Relaxed structures: MgCd6ZnS8

One point defect at a time was put into MgCd6ZnS8: S vacancy (next to 3 Cd and 1 Mg); Mg-on-Cd antisite (site 1 of 3). The perfect cell has 32 atoms. Its lattice was held, and the atoms relaxed.

MgCd6ZnS8 (P-42m), relaxed in r2SCAN (VASP):
{"group": "P-42m", "cell": {"a": 5.789, "c": 11.584}, "sites": [["Cd", "1b", 0.5, 0.5, 0.5], ["Cd", "1d", 0.5, 0.5, 0], ["Cd", "4m", 0, 0.5, 0.2463], ["Mg", "1c", 0, 0, 0.5], ["S", "4n", 0.2358, 0.2358, 0.1164], ["S", "4n", 0.2434, 0.2434, 0.6233], ["Zn", "1a", 0, 0, 0]]}

MgCd6ZnS8 (P-42m), relaxed in BEEF-vdW (VASP):
{"group": "P-42m", "cell": {"a": 5.87, "c": 11.753}, "sites": [["Cd", "1b", 0.5, 0.5, 0.5], ["Cd", "1d", 0.5, 0.5, 0], ["Cd", "4m", 0, 0.5, 0.247], ["Mg", "1c", 0, 0, 0.5], ["S", "4n", 0.2362, 0.2362, 0.1168], ["S", "4n", 0.2423, 0.2423, 0.6225], ["Zn", "1a", 0, 0, 0]]}

A neutral S vacancy (next to 3 Cd and 1 Mg) in MgCd6ZnS8 (P-42m), 32-atom cell, relaxed in r2SCAN (VASP):
31
Lattice="-5.789 5.789 0 -5.789 -5.789 0 5.789 0 11.5842" pbc="T T T"
Zn -5.795 -0.006 0.033
Zn -0.039 -0.039 0.045
Cd -2.996 2.793 0.163
S -4.411 -1.398 1.358
S -7.187 1.378 1.358
S -1.448 1.211 1.476
S -4.578 4.341 1.476
Cd -5.838 -2.926 2.814
Cd -8.715 -0.049 2.814
Cd -2.756 -0.378 3.103
Cd -6.167 3.033 3.103
S -4.306 -4.306 4.331
S -4.396 1.393 4.261
S -7.2 -1.411 4.358
Cd -2.551 -2.551 5.276
Cd -2.931 2.858 5.707
Mg -5.759 0.03 5.772
Mg 0.334 0.334 6.071
S -1.446 -4.242 7.053
S -4.242 -1.446 7.053
S 1.427 -1.439 7.245
S -1.439 1.427 7.245
Cd 2.966 0.086 8.661
Cd 0.086 2.966 8.661
Cd -0.081 -2.908 8.752
Cd -2.908 -0.081 8.752
S -4.473 1.316 10.226
S 1.348 1.348 10.203
S -1.359 4.43 10.168
S -1.435 -1.435 10.347
Cd -2.912 2.877 11.526

A neutral S vacancy (next to 3 Cd and 1 Mg) in MgCd6ZnS8 (P-42m), 32-atom cell, relaxed in PBEsol (VASP):
31
Lattice="-5.7454 5.7454 0 -5.7454 -5.7454 0 5.7454 0 11.5054" pbc="T T T"
Zn -5.743 0.002 0.037
Zn -0.034 -0.034 0.046
Cd -2.968 2.777 0.162
S -4.369 -1.387 1.354
S -7.132 1.376 1.354
S -1.439 1.203 1.47
S -4.543 4.306 1.47
Cd -5.791 -2.904 2.793
Cd -8.649 -0.046 2.793
Cd -2.731 -0.374 3.085
Cd -6.12 3.014 3.085
S -4.358 1.387 4.219
S -4.259 -4.259 4.294
S -7.154 -1.409 4.32
Cd -2.531 -2.531 5.247
Mg -5.716 0.03 5.738
Cd -2.912 2.833 5.67
Mg 0.295 0.295 5.992
S -1.447 -4.196 7.012
S -4.196 -1.447 7.012
S 1.418 -1.443 7.204
S -1.443 1.418 7.204
Cd 2.933 0.083 8.595
Cd 0.083 2.933 8.595
Cd -0.083 -2.888 8.698
Cd -2.888 -0.083 8.698
S 1.344 1.344 10.135
S -1.346 4.4 10.09
S -4.434 1.311 10.158
S -1.422 -1.422 10.283
Cd -2.883 2.863 11.444

A neutral S vacancy (next to 3 Cd and 1 Mg) in MgCd6ZnS8 (P-42m), 32-atom cell, relaxed in BEEF-vdW (VASP):
31
Lattice="-5.8702 5.8702 0 -5.8702 -5.8702 0 5.8702 0 11.7527" pbc="T T T"
Zn -5.882 -0.012 0.024
Zn -0.03 -0.03 0.046
Cd -3.033 2.837 0.141
S -4.483 -1.423 1.378
S -7.293 1.387 1.378
S -1.465 1.244 1.49
S -4.626 4.405 1.49
Cd -5.923 -2.966 2.869
Cd -8.836 -0.052 2.869
Cd -2.811 -0.356 3.133
Cd -6.226 3.059 3.133
S -4.378 -4.378 4.402
S -7.291 -1.421 4.434
S -4.463 1.408 4.356
Cd -2.588 -2.588 5.357
Cd -2.963 2.907 5.792
Mg -5.842 0.028 5.87
Mg 0.356 0.356 6.177
S -1.462 -4.323 7.16
S -4.323 -1.462 7.16
S 1.442 -1.449 7.34
S -1.449 1.442 7.34
Cd 3.007 0.073 8.794
Cd 0.073 3.007 8.794
Cd -0.082 -2.956 8.864
Cd -2.956 -0.082 8.864
S 1.366 1.366 10.348
S -1.382 4.488 10.331
S -4.531 1.339 10.366
S -1.454 -1.454 10.472
Cd -2.959 2.911 11.704

A neutral Mg-on-Cd antisite (site 1 of 3) in MgCd6ZnS8 (P-42m), 32-atom cell, relaxed in r2SCAN (VASP):
{"group": "I-4m2", "cell": {"a": 8.187, "c": 23.168}, "sites": [["Cd", "2d", 0, 0.5, 0.75], ["Cd", "4f", 0, 0.5, 0.5013], ["Cd", "16j", 0.248, 0.2514, 0.3725], ["Mg", "2a", 0, 0, 0], ["Mg", "2b", 0, 0, 0.5], ["Mg", "2c", 0, 0.5, 0.25], ["S", "8i", 0, 0.2355, 0.8082], ["S", "8i", 0, 0.2419, 0.5627], ["S", "8i", 0, 0.2434, 0.3058], ["S", "8i", 0, 0.2445, 0.0614], ["Zn", "4e", 0, 0, 0.2505]]}

A neutral Mg-on-Cd antisite (site 1 of 3) in MgCd6ZnS8 (P-42m), 32-atom cell, relaxed in PBEsol (VASP):
{"group": "I-4m2", "cell": {"a": 8.125, "c": 23.011}, "sites": [["Cd", "2b", 0, 0, 0.5], ["Cd", "4e", 0, 0, 0.251], ["Cd", "16j", 0.248, 0.249, 0.1224], ["Mg", "2a", 0, 0, 0], ["Mg", "2c", 0, 0.5, 0.25], ["Mg", "2d", 0, 0.5, 0.75], ["S", "8i", 0, 0.2542, 0.8119], ["S", "8i", 0, 0.2564, 0.3129], ["S", "8i", 0, 0.258, 0.0561], ["S", "8i", 0, 0.2639, 0.5583], ["Zn", "4f", 0, 0.5, 0.0002]]}

A neutral Mg-on-Cd antisite (site 1 of 3) in MgCd6ZnS8 (P-42m), 32-atom cell, relaxed in BEEF-vdW (VASP):
{"group": "I-4m2", "cell": {"a": 8.302, "c": 23.505}, "sites": [["Cd", "2d", 0, 0.5, 0.75], ["Cd", "4f", 0, 0.5, 0.5014], ["Cd", "16j", 0.2474, 0.2514, 0.3727], ["Mg", "2a", 0, 0, 0], ["Mg", "2b", 0, 0, 0.5], ["Mg", "2c", 0, 0.5, 0.25], ["S", "8i", 0, 0.2361, 0.8085], ["S", "8i", 0, 0.2407, 0.5623], ["S", "8i", 0, 0.2435, 0.0609], ["S", "8i", 0, 0.2447, 0.3057], ["Zn", "4e", 0, 0, 0.2501]]}
